Ge2BC2 (I4/mmm)

Ge2BC2 was derived from Ga2BC2 (I4/mmm; itself made from Sc2BC2 by substitution) by replacing Ga by Ge.

GPAW relaxed the cell in PBEsol, with GPAW's PBE PAW data sets, plane waves to 500 eV, Gaussian smearing of 0.1 eV. A copy was also relaxed with the machine-learned potential SevenNet-l3i5, r2SCAN (our DFT code) and PBE (our DFT code).

Computing times, on virtual CPUs of a shared Intel Xeon (Granite Rapids) server
Method | k-points | One run
PBEsol (GPAW) | 11×11×11 | not given
PBE (our DFT code) | 11×11×11 | 13 s on 1 CPU
r2SCAN (our DFT code) | 11×11×11 | 76 s on 1 CPU
SevenNet-l3i5 | n/a | under 1 s on 1 CPU
One run is the wall time to compute the 5-atom cell from scratch, at fixed geometry with those k-points, plus any analysis of its bands, orbitals and charges, which differs between methods.

A machine-learned potential finds that this structure, once disturbed, distorts and gains at least 257 meV per atom. The density of states is a broadened average over interpolated bands, and can be 20% or more from the value at the Fermi level itself. The formation energy's elemental references include diamond-cubic C.

The crystal is tetragonal, I4/mmm (No. 139), with a = 3.485 Å, c = 9.751 Å. Its sites are B 2a (0, 0, 0); C 4e (0, 0, 0.147); Ge 4e (0, 0, 0.353).

Method | Formation energy (eV/atom) | Volume per atom (Å³) | Density of states at E_F (states/eV per atom) | Highest phonon at Γ (cm⁻¹)
PBEsol | 0.904 | 11.85 | 0.15 | n/a
SevenNet-l3i5 | 0.819 | 11.21 | n/a | 1830
r2SCAN | 0.952 | 12.26 | 0.15 | 1571
PBE | 0.882 | 12.51 | 0.16 | 1533

It has no band gap in PBEsol, and the states at the Fermi level are mainly Ge s, C p and Ge p.

At 0 K, PBE finds it unstable, with imaginary vibration at the zone centre (down to 302i cm⁻¹). In PBEsol it is unstable against its elements.